Crystal record: KLuHf2O6 (Pmm2)

The starting structure is that of BaTiO3 (P4mm), with Ba replaced by equal parts of K and Lu and Ti replaced by Hf in one ordered arrangement.

VASP relaxed the cell in PBEsol, with PBE PAW potentials (O, K_sv, Lu_3, Hf_pv), a 520 eV cutoff, Gaussian smearing of 0.02 eV. That geometry also served for RPBE (GPAW). A copy was also relaxed with the machine-learned potential MACE-MPA-0.

Computing times, on virtual CPUs of a shared server
Method | k-points | One run
PBEsol (VASP) | 7×3×6 | not given
RPBE (GPAW) | 7×3×6 | 5 min on 2 CPUs
MACE-MPA-0 | n/a | under 1 s on 1 CPU
One run is the wall time to compute the 10-atom cell from scratch, at fixed geometry with those k-points, plus any analysis of its bands, orbitals and charges, which differs between methods.

A machine-learned potential finds that this structure, once disturbed, distorts and gains at least 84 meV per atom. PBEsol (VASP): With the Lu_3 pseudopotential, Lu's bonds to O and F come out up to about 1% shorter than in all-electron runs with the same functional, and volumes up to 4% smaller.

The crystal is orthorhombic (Pmm2). Its primitive cell in extended XYZ format, in Å:
10
Lattice="4.0034 0 0 0 8.1413 0 0 0 4.1496" pbc="T T T"
O 2.002 6.417 4.011
O 0 0 0.036
O 0 6.325 1.826
O 2.002 1.725 4.011
O 0 4.071 3.892
O 0 1.816 1.826
K 2.002 4.071 1.722
Lu 2.002 0 1.148
Hf 0 6.092 3.794
Hf 0 2.049 3.794

Lu has 4 O at 2.15 to 2.29 Å.

At 0 K, MACE-MPA-0 finds a vibration that is very soft or unstable.

Property | Method and value
Band gap (eV) | RPBE gives 4.05
Formation energy (eV/atom) | PBEsol gives −3.313, MACE-MPA-0 gives −3.357
Volume per atom (Å³) | PBEsol gives 13.52, MACE-MPA-0 gives 14.08